Monoclinic Be3SeS2 from first principles

Be3SeS2 was built from BeSe (C2/m) by replacing 66.7% of the Se by S in an ordered pattern.

How was it computed?
HSE06+D3: hybrid DFT (VASP), gave the structure
r2SCAN+D3(BJ): meta-GGA DFT (VASP), relaxed for itself
PET-OMat-S+D3(BJ): machine-learned potential, relaxed for itself

Computing times, on virtual CPUs of a shared Intel Xeon server
Method | k-points | One run
HSE06+D3 (VASP) | 2×2×2 | not given
r2SCAN+D3(BJ) (VASP) | 5×5×4 | not given
r2SCAN+D3(BJ) (GPAW) | 5×5×4 | 4 min on 2 CPUs
sX-LDA (VASP) | 3×3×3 | not given
PET-OMat-S+D3(BJ) | n/a | under 1 s on 1 CPU
One run is the wall time to compute the 12-atom cell from scratch, at fixed geometry with those k-points, plus any analysis of its bands, orbitals and charges, which differs between methods. Semilocal runs correct the energies, forces and stresses of HSE06+D3 (VASP) and sX-LDA (VASP) for a coarse k-mesh, and a single run's time leaves them out.

The formation energy's elemental references include the S8 molecule. HSE06+D3 (VASP): In tests on layered crystals, this functional mostly had a layer's own lattice within 1%, but put the layers 2 to 3% too far apart. The HSE06+D3 k-mesh is coarse, which can put its gap about 0.1 eV off.

Where are the atoms?
The crystal is monoclinic (C2/m). Its primitive cell in POSCAR format:
Be3SeS2
1.0
6.0612 0 0.0332
3.0306 5.2488 0.0166
-0.1433 0 6.3045
Be S Se
6 4 2
Direct
0.1644 0.992 0.3743
0.5059 0.3333 0.3762
0.8231 0.6747 0.3743
0.8436 0.992 0.6257
0.1608 0.3333 0.6238
0.5023 0.6747 0.6257
0.1705 0.0004 0.7179
0.8376 0.6663 0.7179
0.8291 0.0004 0.2821
0.4961 0.6663 0.2821
0.5039 0.3333 0.7449
0.1627 0.3333 0.2551

What does the calculation predict?
Property | HSE06+D3 | r2SCAN+D3(BJ) | PET-OMat-S+D3(BJ)
Band gap (eV) | 4.35 | 3.82 | n/a
Formation energy (eV/atom) | n/a | −1.024 | −0.914
Volume per atom (Å³) | 16.72 | 16.55 | 16.06
Bulk modulus (GPa) | 35 | 41 | 40

In HSE06+D3 the gap is indirect; the valence edge is mainly S p and Se p.

What is known of its stability?
At 0 K, rev-vdW-DF2 in the program VASP finds no imaginary vibration at the zone centre.